LiIrAu (Imma)

The starting structure is that of NaPt2 (Fd-3m), with Pt replaced by equal parts of Ir and Au and Na replaced by Li in one ordered arrangement.

We optimised the atoms and lattice with plane-wave PBEsol in VASP, keeping the symmetry. For comparison we relaxed it with the machine-learned potential PET-OMat-S.

Computing times, on virtual CPUs of a shared server
Method | k-points | One run
PBEsol (VASP) | 10×10×10 | 4.7 min on 1 CPU
PET-OMat-S | n/a | under 1 s on 1 CPU
One run is the wall time to compute the 6-atom cell from scratch, at fixed geometry with those k-points, plus any analysis of its bands, orbitals and charges, which differs between methods.

The density of states is a broadened average over interpolated bands, and can be 20% or more from the value at the Fermi level itself.

{"space_group": "Imma (No. 74)", "abc_angstrom": [4.874, 5.435, 7.783], "angles": [90, 90, 90], "sites": [["Li", "4e", 0, 0.75, 0.1133], ["Ir", "4c", 0.25, 0.25, 0.25], ["Au", "4b", 0, 0, 0.5]]}

Formation energy (eV/atom): PBEsol gives 0.003, PET-OMat-S gives −0.083
Volume per atom (Å³): PBEsol gives 17.18, PET-OMat-S gives 17.90
Bulk modulus (GPa): PET-OMat-S gives 110
Density of states at E_F (states/eV per atom): PBEsol gives 0.42

It has no band gap in PBEsol, and the states at the Fermi level are mainly Ir d.

At 0 K, PET-OMat-S finds a vibration that is very soft or unstable.